Computed properties of VMo3SSe7 (Pm)

This crystal was built from NbMo3SSe7 (Pm; itself made from MoSe2 by substitution) by replacing Nb by V.

We optimised the atoms and lattice with plane-wave r2SCAN+D3(BJ) in VASP, keeping the symmetry. For comparison we relaxed it with rev-vdW-DF2 (VASP).

Computing times, on virtual CPUs of a shared AMD EPYC server
Method | k-points | One run
r2SCAN+D3(BJ) (VASP) | 5×9×2 | not given
r2SCAN+D3(BJ) (GPAW) | 5×9×2 | 3.2 min on 8 CPUs
rev-vdW-DF2 (VASP) | 5×9×2 | not given
r2SCAN+rVV10 (VASP) | 5×9×2 | not given
TM (VASP) | 5×9×2 | not given
One run is the wall time to compute the 12-atom cell from scratch, at fixed geometry with those k-points, plus any analysis of its bands, orbitals and charges, which differs between methods.

The formation energy's elemental references include the S8 molecule. The density of states is a broadened average over interpolated bands, and can be 20% or more from the value at the Fermi level itself.

Monoclinic, Pm (No. 6), with a = 5.698 Å, b = 3.287 Å, c = 12.782 Å, β = 90.3°
S 1a (0.329, 0, 0.6294)
Se 1a (0.332, 0, 0.8786), 1b (0.166, 1/2, 0.3798), 1b (0.162, 1/2, 0.1224), 1b (0.832, 1/2, 0.8758), 1a (0.677, 0, 0.3751), 1b (0.829, 1/2, 0.6168), 1a (0.674, 0, 0.1266)
V 1b (0.840, 1/2, 0.2511)
Mo 1b (0.167, 1/2, 0.7467), 1a (0.332, 0, 0.2510), 1a (0.660, 0, 0.7466)

Property | Method and value
Formation energy (eV/atom) | r2SCAN+D3(BJ) gives −0.785, rev-vdW-DF2 gives −0.723
Volume per atom (Å³) | r2SCAN+D3(BJ) gives 19.95, rev-vdW-DF2 gives 19.96
Density of states within 0.4 eV of E_F (states/eV per atom) | r2SCAN+D3(BJ) gives 0.29, rev-vdW-DF2 gives 0.33

It has no band gap in r2SCAN+D3(BJ), and the states at the Fermi level are mainly V d and Mo d. The tight-binding model GFN1-xTB disagrees on the density of states within 0.4 eV of E_F, giving 0.50 states/eV per atom.